Relaxed structures: Ag2SbTe2Se

One point defect at a time was put into Ag2SbTe2Se: Se vacancy; Se-on-Ag antisite. The perfect cell has 36 atoms. Its lattice was held, and the atoms relaxed.

Ag2SbTe2Se (Cm), relaxed in PBEsol:
{"group": "Cm", "cell": {"a": 7.209, "b": 12.248, "c": 7.815, "beta": 90.0}, "sites": [["Ag", "4b", 0.2363, 0.1619, 0.4942], ["Ag", "4b", 0.2636, 0.3385, 0.9941], ["Sb", "2a", 0.2449, 0, 0.0353], ["Sb", "2a", 0.2554, 0.5, 0.5352], ["Se", "2a", 0.0666, 0.5, 0.891], ["Se", "2a", 0.433, 0, 0.3919], ["Te", "4b", 0.1036, 0.1682, 0.8213], ["Te", "4b", 0.3966, 0.3318, 0.321]]}

A neutral Se vacancy in Ag2SbTe2Se (Cm), 36-atom cell, relaxed in PBEsol:
35
Lattice="-6.1238 3.6045 -7.8152 6.1238 3.6045 -7.8152 0 -7.209 -7.8152" pbc="T T T"
Sb 0 -1.641 -19.2
Te -3.941 -2.915 -16.941
Te 3.941 -2.915 -16.941
Te -2.062 0.688 -16.853
Te 2.062 0.688 -16.853
Se 0 3.873 -16.716
Se 0 -2.914 -16.258
Ag -2.064 -1.662 -15.37
Ag 2.064 -1.662 -15.37
Sb 0 1.753 -15.228
Te -4.021 -4.332 -13.088
Te 4.021 -4.332 -13.088
Te -2.255 -0.937 -12.776
Te 2.255 -0.937 -12.776
Se 0 3.21 -12.508
Ag -2.015 1.695 -11.847
Ag 2.015 1.695 -11.847
Ag -3.343 4.542 -11.714
Ag 3.343 4.542 -11.714
Ag -4.545 -2.021 -11.531
Ag 4.545 -2.021 -11.531
Sb 0 -0.491 -11.134
Se 0 -3.017 -9.524
Te -2.205 1.053 -9.074
Te 2.205 1.053 -9.074
Ag -1.773 -1.576 -8.329
Ag 1.773 -1.576 -8.329
Sb 0 -5.137 -8.019
Ag -4.592 1.929 -7.75
Ag 4.592 1.929 -7.75
Sb 0 1.909 -7.499
Te -2.009 -0.997 -5.62
Te 2.009 -0.997 -5.62
Se 0 -4.147 -5.043
Sb 0 -1.867 -3.85

A neutral Se-on-Ag antisite in Ag2SbTe2Se (Cm), 36-atom cell, relaxed in PBEsol:
36
Lattice="-6.1238 3.6045 -7.8152 6.1238 3.6045 -7.8152 0 -7.209 -7.8152" pbc="T T T"
Sb -0.025 -1.812 -19.124
Te -2.095 0.719 -17.063
Te 2.024 0.72 -16.984
Se -0.048 4.082 -16.466
Se -0.003 -3.12 -16.374
Ag -2.087 -1.756 -15.713
Ag 2.076 -1.76 -15.673
Sb -0.058 1.768 -15.36
Te -2.089 -0.732 -13.155
Te 2.112 -0.621 -13.168
Te 4.114 -4.218 -13.123
Te -4.095 -4.351 -12.993
Se 0.161 -4.022 -12.618
Se 0.002 3.122 -12.501
Ag -2.086 1.765 -11.827
Ag -4.131 -1.854 -11.69
Ag 4.191 -1.687 -11.704
Ag 2.077 1.83 -11.722
Sb 0.037 -1.588 -11.517
Se 2.062 -4.768 -11.375
Te 2.045 0.611 -9.273
Te -2.163 0.687 -9.309
Te 4.014 4.157 -9.301
Te -4.13 4.075 -9.049
Se -0.074 -3.318 -8.876
Ag 1.825 -1.945 -7.876
Ag -1.9 -1.776 -7.905
Sb -0.043 1.639 -7.683
Ag 4.015 1.736 -7.726
Sb -0.142 -5.565 -7.578
Ag -4.121 1.657 -7.613
Te 2.133 -0.617 -5.55
Te -1.991 -0.717 -5.368
Se 0.086 -4.035 -4.854
Ag -1.866 1.748 -3.982
Sb 0.17 -1.681 -3.795
